Relaxed structures: SnGe

Hydrostatic pressure was applied to SnGe. The atoms and the lattice relaxed at each pressure.

SnGe (I-4m2), at 2 GPa, relaxed in PBEsol (GPAW):
{"group": "I-4m2", "cell": {"a": 5.397, "c": 3.006}, "sites": [["Ge", "2a", 0, 0, 0], ["Sn", "2c", 0, 0.5, 0.25]]}

SnGe (I-4m2), at 4 GPa, relaxed in PBEsol (GPAW):
{"group": "I-4m2", "cell": {"a": 5.355, "c": 2.979}, "sites": [["Ge", "2a", 0, 0, 0], ["Sn", "2c", 0, 0.5, 0.25]]}

SnGe (I-4m2), at 6 GPa, relaxed in PBEsol (GPAW):
{"group": "I-4m2", "cell": {"a": 5.317, "c": 2.955}, "sites": [["Ge", "2a", 0, 0, 0], ["Sn", "2c", 0, 0.5, 0.25]]}
